Relaxed structures: Au12AgZn3

One point defect at a time was put into Au12AgZn3: Au vacancy (site 2 of 5); Au vacancy (site 3 of 5); Zn-on-Au antisite (site 5 of 5). The perfect cell has 32 atoms. Its lattice was held, and the atoms relaxed.

Au12AgZn3 (P4/mmm), relaxed in r2SCAN:
{"group": "P4/mmm", "cell": {"a": 4.098, "c": 16.039}, "sites": [["Ag", "1a", 0, 0, 0], ["Au", "1c", 0.5, 0.5, 0], ["Au", "1d", 0.5, 0.5, 0.5], ["Au", "2h", 0.5, 0.5, 0.2528], ["Au", "4i", 0, 0.5, 0.1293], ["Au", "4i", 0, 0.5, 0.3761], ["Zn", "1b", 0, 0, 0.5], ["Zn", "2g", 0, 0, 0.2489]]}

Au12AgZn3 (P4/mmm), relaxed in PBEsol:
{"group": "P4/mmm", "cell": {"a": 4.074, "c": 15.799}, "sites": [["Ag", "1a", 0, 0, 0], ["Au", "1c", 0.5, 0.5, 0], ["Au", "1d", 0.5, 0.5, 0.5], ["Au", "2h", 0.5, 0.5, 0.2525], ["Au", "4i", 0, 0.5, 0.1287], ["Au", "4i", 0, 0.5, 0.3759], ["Zn", "1b", 0, 0, 0.5], ["Zn", "2g", 0, 0, 0.2492]]}

A neutral Au vacancy (site 2 of 5) in Au12AgZn3 (P4/mmm), 32-atom cell, relaxed in r2SCAN:
{"group": "I4/mmm", "cell": {"a": 5.795, "c": 32.079}, "sites": [["Ag", "4d", 0, 0.5, 0.25], ["Au", "2a", 0, 0, 0], ["Au", "4e", 0, 0, 0.1224], ["Au", "4e", 0, 0, 0.2498], ["Au", "4e", 0, 0, 0.3785], ["Au", "16m", 0.2455, 0.2455, 0.4409], ["Au", "16m", 0.2492, 0.2492, 0.3157], ["Zn", "4c", 0, 0.5, 0], ["Zn", "8g", 0, 0.5, 0.1231]]}

A neutral Au vacancy (site 2 of 5) in Au12AgZn3 (P4/mmm), 32-atom cell, relaxed in PBEsol:
{"group": "I4/mmm", "cell": {"a": 5.761, "c": 31.597}, "sites": [["Ag", "4d", 0, 0.5, 0.25], ["Au", "2a", 0, 0, 0], ["Au", "4e", 0, 0, 0.1226], ["Au", "4e", 0, 0, 0.2498], ["Au", "4e", 0, 0, 0.3781], ["Au", "16m", 0.2456, 0.2456, 0.4407], ["Au", "16m", 0.2495, 0.2495, 0.3152], ["Zn", "4c", 0, 0.5, 0], ["Zn", "8g", 0, 0.5, 0.1232]]}

A neutral Au vacancy (site 3 of 5) in Au12AgZn3 (P4/mmm), 32-atom cell, relaxed in r2SCAN:
{"group": "I4mm", "cell": {"a": 5.795, "c": 32.079}, "sites": [["Ag", "4b", 0, 0.5, 0.0024], ["Au", "2a", 0, 0, 0.0022], ["Au", "2a", 0, 0, 0.2481], ["Au", "2a", 0, 0, 0.3735], ["Au", "2a", 0, 0, 0.5008], ["Au", "2a", 0, 0, 0.6264], ["Au", "2a", 0, 0, 0.7487], ["Au", "2a", 0, 0, 0.8732], ["Au", "8c", 0.2443, 0.2443, 0.0678], ["Au", "8c", 0.2451, 0.2451, 0.1851], ["Au", "8c", 0.2494, 0.2494, 0.9361], ["Au", "8c", 0.2495, 0.2495, 0.3109], ["Zn", "4b", 0, 0.5, 0.1253], ["Zn", "4b", 0, 0.5, 0.2473], ["Zn", "4b", 0, 0.5, 0.3755]]}

A neutral Au vacancy (site 3 of 5) in Au12AgZn3 (P4/mmm), 32-atom cell, relaxed in PBEsol:
{"group": "I4mm", "cell": {"a": 5.761, "c": 31.597}, "sites": [["Ag", "4b", 0, 0.5, 0.0023], ["Au", "2a", 0, 0, 0.0019], ["Au", "2a", 0, 0, 0.2483], ["Au", "2a", 0, 0, 0.3737], ["Au", "2a", 0, 0, 0.5011], ["Au", "2a", 0, 0, 0.6261], ["Au", "2a", 0, 0, 0.7486], ["Au", "2a", 0, 0, 0.8736], ["Au", "8c", 0.2447, 0.2447, 0.0673], ["Au", "8c", 0.2452, 0.2452, 0.185], ["Au", "8c", 0.2497, 0.2497, 0.9365], ["Au", "8c", 0.2497, 0.2497, 0.3111], ["Zn", "4b", 0, 0.5, 0.1251], ["Zn", "4b", 0, 0.5, 0.2474], ["Zn", "4b", 0, 0.5, 0.3755]]}

A neutral Zn-on-Au antisite (site 5 of 5) in Au12AgZn3 (P4/mmm), 32-atom cell, relaxed in r2SCAN:
32
Lattice="-4.0978 4.0978 0 -4.0978 -4.0978 0 4.0978 0 16.0394" pbc="T T T"
Ag -4.098 0.046 0.013
Au -6.14 2.049 0.004
Au -2.055 2.049 0.004
Ag -4.098 4.052 0.013
Au -4.098 -2.049 1.978
Au -6.147 0 2.114
Au -2.049 0 2.114
Au -4.098 2.049 2.158
Zn 0 -0.078 4.005
Zn -4.098 0.078 4.005
Au -2.24 -2.049 4.107
Au -1.858 2.049 4.107
Zn -4.098 -2.049 6.001
Au -6.147 0 6.048
Au -2.049 0 6.048
Au -4.098 2.049 6.017
Au -2.327 -2.049 7.983
Zn 0 -0.081 7.991
Zn -4.098 0.081 7.991
Au -1.77 2.049 7.983
Au 0 -2.049 9.793
Au -2.049 0 9.959
Au 2.049 0 9.959
Au 0 2.049 10.25
Au -1.897 -2.049 11.969
Au -2.201 2.049 11.969
Zn -4.098 0.008 12.05
Zn 0 -0.008 12.05
Au 0 2.049 13.911
Au 0 -2.049 14.04
Au -2.049 0 13.96
Au 2.049 0 13.96

A neutral Zn-on-Au antisite (site 5 of 5) in Au12AgZn3 (P4/mmm), 32-atom cell, relaxed in PBEsol:
32
Lattice="-4.0736 4.0736 0 -4.0736 -4.0736 0 4.0736 0 15.7987" pbc="T T T"
Ag -4.074 0.027 0.011
Au -6.102 2.037 0.005
Au -2.045 2.037 0.005
Ag -4.074 4.047 0.011
Au -4.074 -2.037 1.975
Au -6.11 0 2.066
Au -2.037 0 2.066
Au -4.074 2.037 2.095
Zn 0 -0.062 3.943
Zn -4.074 0.062 3.943
Au -2.175 -2.037 4.036
Au -1.898 2.037 4.036
Zn -4.074 -2.037 5.915
Au -6.11 0 5.944
Au -2.037 0 5.944
Au -4.074 2.037 5.952
Au -2.231 -2.037 7.855
Zn 0 -0.056 7.892
Zn -4.074 0.056 7.892
Au -1.843 2.037 7.855
Au 0 -2.037 9.728
Au -2.037 0 9.82
Au 2.037 0 9.82
Au 0 2.037 9.997
Au -1.955 -2.037 11.801
Au -2.119 2.037 11.801
Zn -4.074 0.01 11.857
Zn 0 -0.01 11.857
Au 0 2.037 13.728
Au 0 -2.037 13.804
Au -2.037 0 13.765
Au 2.037 0 13.765
